Computed properties of GeIn2S2Te2 (R3m)

GeIn2S2Te2 was derived from GeSb2S2Te2 (R3m; itself made from GeSb2Te4 by substitution) by replacing Sb by In.

Structure relaxed by rVV10 in our DFT code.

Computing times, on virtual CPUs of a shared Intel Xeon (Granite Rapids) server
Method | k-points | One run
rVV10 (our DFT code) | 11×11×11 | 3.1 min on 2 CPUs
HSE03 (our DFT code) | 6×6×6 | 5.4 min on 4 CPUs
One run is the wall time to compute the 7-atom cell from scratch, at fixed geometry with those k-points, plus any analysis of its bands, orbitals and charges, which differs between methods.

The cell's proportions changed by 27% as it relaxed. The density of states is a broadened average over interpolated bands, and can be 20% or more from the value at the Fermi level itself. The formation energy's elemental references include the S8 molecule. The geometry comes from the rVV10 functional, which tends to make lattice constants too large, by up to about 3%.

The crystal is trigonal (R3m). Its primitive cell in JSON:
{"lattice_angstrom": [[-1.8942, 3.2808, 0.0], [1.8942, 3.2808, 0.0], [-1.8942, -1.0936, -15.2255]], "species": ["S", "S", "Ge", "In", "In", "Te", "Te"], "fractional": [[0.4358, 0.1284, 0.6926], [0.7096, 0.5808, 0.8712], [0.015, 0.97, 0.955], [0.1311, 0.7377, 0.6066], [0.8506, 0.2989, 0.4483], [0.5615, 0.877, 0.3155], [0.2964, 0.4072, 0.1108]]}

Property | rVV10
Formation energy (eV/atom) | −0.157
Volume per atom (Å³) | 27.03
Density of states at E_F (states/eV per atom) | 0.59

It has no band gap in rVV10, and the states at the Fermi level are mainly Te p and S p. Local-orbital LDA in the program SIESTA disagrees on the volume per atom, giving 24.43 Å³.